Relaxed structures: Sc2PAs

In Sc2PAs, every P atom was replaced by Sb or Bi. Each began in the structure of Sc2PAs, and the atoms and the lattice relaxed within its symmetry.

Sc2PAs (R-3m), relaxed in LDA (Quantum ESPRESSO):
{"group": "R-3m", "cell": {"a": 3.729, "c": 18.311}, "sites": [["As", "3a", 0, 0, 0], ["P", "3b", 0, 0, 0.5], ["Sc", "6c", 0, 0, 0.2472]]}

Sc2PAs (R-3m), relaxed in r2SCAN-L (VASP):
{"group": "R-3m", "cell": {"a": 3.807, "c": 18.685}, "sites": [["As", "3a", 0, 0, 0], ["P", "3b", 0, 0, 0.5], ["Sc", "6c", 0, 0, 0.2473]]}

Sc2PAs (R-3m), relaxed in optB88-vdW (SIESTA):
{"group": "R-3m", "cell": {"a": 3.815, "c": 18.725}, "sites": [["As", "3a", 0, 0, 0], ["P", "3b", 0, 0, 0.5], ["Sc", "6c", 0, 0, 0.2473]]}

Sc2SbAs (R-3m), relaxed in LDA (Quantum ESPRESSO):
{"group": "R-3m", "cell": {"a": 3.896, "c": 19.475}, "sites": [["As", "3a", 0, 0, 0], ["Sb", "3b", 0, 0, 0.5], ["Sc", "6c", 0, 0, 0.2571]]}

Sc2SbAs (R-3m), relaxed in r2SCAN-L (VASP):
{"group": "R-3m", "cell": {"a": 3.988, "c": 19.857}, "sites": [["As", "3a", 0, 0, 0], ["Sb", "3b", 0, 0, 0.5], ["Sc", "6c", 0, 0, 0.2568]]}

Sc2SbAs (R-3m), relaxed in optB88-vdW (SIESTA):
{"group": "R-3m", "cell": {"a": 3.997, "c": 19.925}, "sites": [["As", "3a", 0, 0, 0], ["Sb", "3b", 0, 0, 0.5], ["Sc", "6c", 0, 0, 0.2571]]}

Sc2BiAs (R-3m), relaxed in r2SCAN-L (VASP):
{"group": "R-3m", "cell": {"a": 4.016, "c": 20.264}, "sites": [["As", "3a", 0, 0, 0], ["Bi", "3b", 0, 0, 0.5], ["Sc", "6c", 0, 0, 0.2595]]}

Sc2BiAs (R-3m), relaxed in optB88-vdW (SIESTA):
{"group": "R-3m", "cell": {"a": 4.025, "c": 20.357}, "sites": [["As", "3a", 0, 0, 0], ["Bi", "3b", 0, 0, 0.5], ["Sc", "6c", 0, 0, 0.2598]]}
